Computed properties of CsRbK2Au2Bi2 (Pm)

This crystal was modelled from CsK3Au2As2 (Pm) by replacing As by Bi, then replacing 33.3% of the K by Rb in an ordered pattern.

The geometry is from r2SCAN (our DFT code, 500 eV cutoff) under symmetry constraints. Single-point runs followed with the hybrid HSE06 (our DFT code). Values from PBEsol (our DFT code) and the machine-learned potential MACE-MPA-0+D3(BJ) follow a separate relaxation.

Computing times, on virtual CPUs of a shared AMD EPYC server
Method | k-points | One run
r2SCAN (our DFT code) | 4×4×4 | 1.7 min on 1 CPU
PBEsol (our DFT code) | 4×4×4 | 63 s on 1 CPU
r2SCAN+D3(BJ)-ATM (our DFT code) | 4×4×4 | 56 s on 1 CPU
mBEEF (VASP) | 4×4×4 | not given
HSE06 (our DFT code) | 3×2×2 | 71 s on 1 CPU
HSEsol (VASP) | 3×2×2 | not given
MACE-MPA-0+D3(BJ) | n/a | under 1 s on 1 CPU
One run is the wall time to compute the 8-atom cell from scratch, at fixed geometry with those k-points, plus any analysis of its bands, orbitals and charges, which differs between methods.

Spin-orbit coupling is left out of the properties listed below, though the crystal holds Bi.

Monoclinic, Pm (No. 6), with a = 6.601 Å, b = 7.088 Å, c = 7.132 Å, β = 109.9°
Rb 1a (0.635, 0, 0.285)
K 1b (0.983, 1/2, 0.695), 1b (0.320, 1/2, 0.367)
Bi 1a (0.232, 0, 0.546), 1b (0.725, 1/2, 0.103)
Cs 1a (0.980, 0, 0.962)
Au 2c (0.468, 0.257, 0.821)

Property | r2SCAN | HSE06 | PBEsol | MACE-MPA-0+D3(BJ)
Band gap (eV) | 0.98 | 1.18 | 0.73 | n/a
Formation energy (eV/atom) | −0.516 | n/a | −0.385 | −0.386
Volume per atom (Å³) | 39.22 | n/a | 37.59 | 37.44
Bulk modulus (GPa) | n/a | n/a | 14 | 18
Harmonic-mean electron mass (m_e) | 0.269 | n/a | 0.244 | n/a
Shear modulus (GPa) | n/a | n/a | 6 | 7
Debye temperature from elasticity (K) | n/a | n/a | 95 | 103

In r2SCAN the valence edge is mainly Bi p.

At 0 K, r2SCAN finds a vibration that is very soft or unstable. Its r2SCAN energy of mixing from CsK3Au2Bi2 and CsRb3Au2Bi2 in the Pm structure is +7 meV/atom.